Crystal record: Y4Co4CuP8 (Amm2)

The starting structure is that of La4Cu5As8 (Amm2), with the Cu on one of its sites replaced by Co, As replaced by P, and La replaced by Y.

VASP relaxed the atoms and the lattice in PBE, with PBE PAW potentials (P, Co, Cu, Y_sv), a 520 eV cutoff, Gaussian smearing of 0.1 eV and 5×5×5 k-points along the computed cell's own vectors. The spins are collinear and spin–orbit coupling is left out, so no moment has an orbital part. An atom's moment is the part within a sphere round it, so the atoms' moments needn't add up to the cell's. In a test, a search of spin orders like the one below ended with antiparallel spins for three in four known antiferromagnets, and with parallel ones for seven in eight ferromagnets.

Computing times, on virtual CPUs of a shared Intel Xeon server
Method | k-points | Work | Runs | Total CPU time
PBE (VASP) | 5×5×5 | 1 cell of 17 atoms, relaxed | 5 | 4.3 h
A total includes any relaxation, mostly from another method's geometry, and further runs for band edges, spin states, other properties or references, whose cells and meshes can differ.

The PBE formation energy is against the pure elements, each relaxed by the same method, and has no fitted corrections. In a test on known compounds, such values lay typically 0.05 eV per atom from measured enthalpies, and over 0.18 in one case of ten. It doesn't show whether the crystal is stable against other compounds.

The crystal is orthorhombic, Amm2 (No. 38), with a = 5.370 Å, b = 5.368 Å, c = 18.726 Å. These and the sites are of the conventional cell, and the computed one has 17 atoms.

Element | Site | Position | Spin moment in PBE (μB)
P | 2a | 0, 0, 0.8138 | 0.01
P | 2b | 1/2, 0, 0.3139 | 0.01
P | 2b | 1/2, 0, 0.6847 | 0.01
P | 2a | 0, 0, 0.1860 | 0.01
P | 8f | 0.2159, 0.2160, 0.0011 | 0.00
Co | 8f | 0.2511, 0.2499, 0.2499 | 0.50
Cu | 2b | 1/2, 0, 0.4413 | 0.00
Y | 2a | 0, 0, 0.6195 | 0.01
Y | 2b | 1/2, 0, 0.1190 | 0.01
Y | 2b | 1/2, 0, 0.8791 | 0.00
Y | 2a | 0, 0, 0.3789 | 0.00

Net spin moment of the 17-atom cell: PBE gives 2.03 μB
Formation energy: PBE gives −0.950 eV/atom
Volume: PBE gives 15.88 Å³ per atom

In PBE the state given has parallel spins, and no gap or one of under 0.1 eV. Its spins started with sizes of 2.5 μB on Co. The crystal was first relaxed from a start with parallel spins, and two other patterns of signs were then tried at that geometry. The first state is the one given. The nearest other had antiparallel spins that don't cancel, with a net moment of 0.84 μB for this cell, and lay 20 meV per atom of Co above it. An order that wasn't tried may lie lower. The relaxation kept the symmetry of the atoms and their starting spins. Any distortions of under 0.02 Å were then averaged out.